Crystal record: HoCoNiSb2 (P4/nmm)

The starting structure is that of NdNi2As2 (P4/nmm), with Nd replaced by Ho, the Ni on one of its sites replaced by Co, and As replaced by Sb.

Method
VASP relaxed the atoms and the lattice in PBE, with PBE PAW potentials (Co, Ni_pv, Sb, Ho_3), a 520 eV cutoff, Gaussian smearing of 0.1 eV and 6×6×1 k-points along the computed cell's own vectors. The spins are collinear and spin–orbit coupling is left out, so no moment has an orbital part. An atom's moment is the part within a sphere round it, so the atoms' moments needn't add up to the cell's. In a test, such moments on V to Ni lay typically 0.2 to 0.4 μB from measured ordered moments. In a test, a search of spin orders like the one below ended with antiparallel spins for three in four known antiferromagnets, and with parallel ones for seven in eight ferromagnets.

Computing times, on virtual CPUs of a shared Intel Xeon server
Method | k-points | Work | Runs | Total CPU time
PBE (VASP) | 6×6×1 | 1 cell of 20 atoms, relaxed | 8 | 3.1 h
A total includes any relaxation, mostly from another method's geometry, and further runs for band edges, spin states, other properties or references, whose cells and meshes can differ.

The 4f electrons of Ho are frozen in the core, as in Ho³⁺, so no computed moment includes theirs. By Hund's rules the free ion has 10 μB, from spin and orbit together, and a crystal's field can lower that. The PBE formation energy is against the pure elements, each relaxed by the same method, and has no fitted corrections. In a test on known compounds, such values lay typically 0.05 eV per atom from measured enthalpies, and over 0.18 in one case of ten. It doesn't show whether the crystal is stable against other compounds.

Structure
The crystal is tetragonal (P4/nmm). Its 20-atom cell in fractional coordinates:
a, b, c = 4.35, 4.35, 20.426 Å; α, β, γ = 90°, 90°, 90°
Co 0.5 0.5 0
Co 0 0 0
Co 0.5 0.5 0.5
Co 0 0 0.5
Ni 0.5 0 0.1843
Ni 0 0.5 0.3157
Ni 0.5 0 0.6843
Ni 0 0.5 0.8157
Sb 0.5 0 0.0641
Sb 0 0.5 0.4359
Sb 0.5 0.5 0.25
Sb 0 0 0.25
Sb 0.5 0 0.5641
Sb 0 0.5 0.9359
Sb 0.5 0.5 0.75
Sb 0 0 0.75
Ho 0.5 0 0.3873
Ho 0 0.5 0.1127
Ho 0.5 0 0.8873
Ho 0 0.5 0.6127

Spin moments in μB, without the 4f electrons of Ho, in the same order of atoms:
PBE: 0.75 0.75 −0.75 −0.75 −0.02 0.02 0.02 −0.02 0.00 0.00 0.00 0.00 0.00 0.00 0.00 0.00 0.02 −0.02 −0.02 0.02

Results
Property | Method and value
Net spin moment of the 20-atom cell, without the 4f electrons of Ho | PBE gives 0.00 μB
Formation energy | PBE gives −0.472 eV/atom
Volume | PBE gives 19.32 Å³ per atom

In PBE the state given has antiparallel spins that cancel, and no gap or one of under 0.1 eV. Its spins started with sizes of 2.5 μB on Co. The cell was doubled to hold this order. The crystal was first relaxed from a start with parallel spins, and two other patterns of signs were then tried at that geometry. The lower lay 5 meV per atom of Co below the first state, so it was relaxed in its turn and is the one given. The first had parallel spins, with a net moment of 2.68 μB for this cell. So small a difference leaves the true order open. The relaxation kept the symmetry of the atoms and their starting spins. Any distortions of under 0.02 Å were then averaged out.